Sn4SSe7 (Cm)

The starting structure is that of SnSe2 (P-3m1), with 1/8 of the Se replaced by S in one ordered arrangement.

Method
Our DFT code relaxed the cell in r2SCAN+D3(BJ), with our DFT code's soft PAW datasets, plane waves to 500 eV, Gaussian smearing of 0.02 eV. That geometry also served for the hybrid HSE06+D3(BJ) (our DFT code). A copy was also relaxed with rVV10 (our DFT code) and the machine-learned potential PET-OMat-S+D3(BJ).

Computing times, on virtual CPUs of a shared AMD EPYC server
Method | k-points | One run
r2SCAN+D3(BJ) (our DFT code) | 6×6×6 | 3.3 min on 2 CPUs
r2SCAN+D3(BJ) (VASP) | 6×6×6 | not given
rVV10 (our DFT code) | 6×6×6 | 1.9 min on 2 CPUs
r2SCAN-L (VASP) | 6×6×6 | not given
SCAN (VASP) | 6×6×6 | not given
HSE03 (our DFT code) | 4×4×4 | 1.9 min on 4 CPUs
HSE06+D3(BJ) (our DFT code) | 4×4×4 | 2.4 min on 4 CPUs
PET-OMat-S+D3(BJ) | n/a | under 1 s on 1 CPU
One run is the wall time to compute the 12-atom cell from scratch, at fixed geometry with those k-points, plus any analysis of its bands, orbitals and charges, which differs between methods. Semilocal runs correct the energies, forces and stresses of HSE03 (our DFT code) and HSE06+D3(BJ) (our DFT code) for a coarse k-mesh, and a single run's time leaves them out.

The formation energy's elemental references include the S8 molecule. The HSE06+D3(BJ) k-mesh is coarse, which can put its gap about 0.05 eV off.

Structure
Monoclinic, Cm (No. 8), with a = 14.049 Å, b = 3.808 Å, c = 13.166 Å, β = 118.0°
S 2a (0.3860, 0, 0.5261)
Se 2a (0.8714, 0, 0.2726), 2a (0.1245, 0, 0.2291), 2a (0.6275, 0, 0.4795), 2a (0.8716, 0, 0.7658), 2a (0.1278, 0, 0.7308), 2a (0.3703, 0, 0.0190), 2a (0.6246, 0, 0.9791)
Sn 2a (0.9975, 0, 0.9984), 2a (0.4984, 0, 0.2504), 2a (0.0010, 0, 0.5017), 2a (0.4992, 0, 0.7473)

Properties
Property | r2SCAN+D3(BJ) | HSE06+D3(BJ) | rVV10 | PET-OMat-S+D3(BJ)
Band gap (eV) | 1.00 | 1.37 | 0.22 | n/a
Formation energy (eV/atom) | −0.459 | n/a | −0.323 | −0.398
Volume per atom (Å³) | 25.93 | n/a | 26.63 | 25.40
Bulk modulus (GPa) | n/a | n/a | n/a | 36

In r2SCAN+D3(BJ) the gap is indirect; the valence edge is mainly Se p; the conduction edge is mainly Se p and Sn s.

Stability
At 0 K, PET-OMat-S+D3(BJ) finds no imaginary vibration in a supercell of 24 atoms.